Relaxed structures: MgNb2O6

A uniaxial stress strained MgNb2O6 along [110]. Positive strain is tensile. The atoms and the rest of the lattice relaxed, so that the only stress is the imposed one.

MgNb2O6 (P-421m), +0.75% uniaxial strain along [110], relaxed in PBE (VASP):
{"group": "Cmm2", "cell": {"a": 6.733, "b": 6.781, "c": 9.349}, "sites": [["Mg", "2a", 0, 0, 0.8414], ["Mg", "2b", 0, 0.5, 0.0107], ["Nb", "2a", 0, 0, 0.1571], ["Nb", "2a", 0, 0, 0.513], ["Nb", "2b", 0, 0.5, 0.3394], ["Nb", "2b", 0, 0.5, 0.6948], ["O", "4d", 0.1973, 0.5, 0.8302], ["O", "4d", 0.1979, 0.5, 0.5042], ["O", "4d", 0.2016, 0.5, 0.1924], ["O", "4e", 0, 0.1969, 0.0223], ["O", "4e", 0, 0.1985, 0.3486], ["O", "4e", 0, 0.2021, 0.6594]]}

MgNb2O6 (P-421m), +1.5% uniaxial strain along [110], relaxed in PBE (VASP):
{"group": "Cmm2", "cell": {"a": 6.737, "b": 6.831, "c": 9.324}, "sites": [["Mg", "2a", 0, 0, 0.8413], ["Mg", "2b", 0, 0.5, 0.0108], ["Nb", "2a", 0, 0, 0.1572], ["Nb", "2a", 0, 0, 0.5132], ["Nb", "2b", 0, 0.5, 0.3394], ["Nb", "2b", 0, 0.5, 0.6943], ["O", "4d", 0.1971, 0.5, 0.8301], ["O", "4d", 0.1976, 0.5, 0.5043], ["O", "4d", 0.2013, 0.5, 0.1922], ["O", "4e", 0, 0.1963, 0.0226], ["O", "4e", 0, 0.1986, 0.3488], ["O", "4e", 0, 0.2022, 0.6592]]}

MgNb2O6 (P-421m), +2.25% uniaxial strain along [110], relaxed in PBE (VASP):
{"group": "Cmm2", "cell": {"a": 6.74, "b": 6.881, "c": 9.3}, "sites": [["Mg", "2a", 0, 0, 0.8412], ["Mg", "2b", 0, 0.5, 0.0108], ["Nb", "2a", 0, 0, 0.1574], ["Nb", "2a", 0, 0, 0.5134], ["Nb", "2b", 0, 0.5, 0.3394], ["Nb", "2b", 0, 0.5, 0.6938], ["O", "4d", 0.197, 0.5, 0.8301], ["O", "4d", 0.1973, 0.5, 0.5045], ["O", "4d", 0.201, 0.5, 0.1919], ["O", "4e", 0, 0.1956, 0.0229], ["O", "4e", 0, 0.1987, 0.3491], ["O", "4e", 0, 0.2022, 0.6589]]}

MgNb2O6 (P-421m), +2.25% uniaxial strain along [110], other dimensions held, relaxed in PBE (VASP):
{"group": "Cmm2", "cell": {"a": 6.73, "b": 6.881, "c": 9.375}, "sites": [["Mg", "2a", 0, 0, 0.8411], ["Mg", "2b", 0, 0.5, 0.0108], ["Nb", "2a", 0, 0, 0.1575], ["Nb", "2a", 0, 0, 0.513], ["Nb", "2b", 0, 0.5, 0.3398], ["Nb", "2b", 0, 0.5, 0.6935], ["O", "4d", 0.1968, 0.5, 0.8293], ["O", "4d", 0.1972, 0.5, 0.5042], ["O", "4d", 0.201, 0.5, 0.1927], ["O", "4e", 0, 0.1954, 0.0237], ["O", "4e", 0, 0.1988, 0.3495], ["O", "4e", 0, 0.2024, 0.658]]}
